Relaxed structures: LaZn

In LaZn, every Zn atom was replaced by Mg or Hg. Each began in the structure of LaZn, and the atoms and the lattice relaxed within its symmetry.

LaZn (Pm-3m), relaxed in PBEsol+D3(BJ) (GPAW):
{"group": "Pm-3m", "cell": {"a": 3.622}, "sites": [["La", "1a", 0, 0, 0], ["Zn", "1b", 0.5, 0.5, 0.5]]}

LaZn (Pm-3m), relaxed in AM05 (SIESTA):
{"group": "Pm-3m", "cell": {"a": 3.689}, "sites": [["La", "1a", 0, 0, 0], ["Zn", "1b", 0.5, 0.5, 0.5]]}

LaMg (Pm-3m), relaxed in PBEsol+D3(BJ) (GPAW):
{"group": "Pm-3m", "cell": {"a": 3.831}, "sites": [["La", "1a", 0, 0, 0], ["Mg", "1b", 0.5, 0.5, 0.5]]}

LaMg (Pm-3m), relaxed in rSCAN (GPAW):
{"group": "Pm-3m", "cell": {"a": 3.982}, "sites": [["La", "1a", 0, 0, 0], ["Mg", "1b", 0.5, 0.5, 0.5]]}

LaHg (Pm-3m), relaxed in PBEsol+D3(BJ) (GPAW):
{"group": "Pm-3m", "cell": {"a": 3.783}, "sites": [["Hg", "1b", 0.5, 0.5, 0.5], ["La", "1a", 0, 0, 0]]}

LaHg (Pm-3m), relaxed in AM05 (SIESTA):
{"group": "Pm-3m", "cell": {"a": 3.831}, "sites": [["Hg", "1b", 0.5, 0.5, 0.5], ["La", "1a", 0, 0, 0]]}

LaHg (Pm-3m), held on the lattice of LaZn, relaxed in r2SCAN (VASP):
{"group": "Pm-3m", "cell": {"a": 3.752}, "sites": [["Hg", "1b", 0.5, 0.5, 0.5], ["La", "1a", 0, 0, 0]]}

LaHg (Pm-3m), held on the lattice of LaZn, relaxed in PBEsol+D3(BJ) (GPAW):
{"group": "Pm-3m", "cell": {"a": 3.622}, "sites": [["Hg", "1b", 0.5, 0.5, 0.5], ["La", "1a", 0, 0, 0]]}

LaHg (Pm-3m), held on the lattice of LaZn, relaxed in rSCAN (GPAW):
{"group": "Pm-3m", "cell": {"a": 3.754}, "sites": [["Hg", "1b", 0.5, 0.5, 0.5], ["La", "1a", 0, 0, 0]]}

LaHg (Pm-3m), held on the lattice of LaZn, relaxed in AM05 (SIESTA):
{"group": "Pm-3m", "cell": {"a": 3.689}, "sites": [["Hg", "1b", 0.5, 0.5, 0.5], ["La", "1a", 0, 0, 0]]}
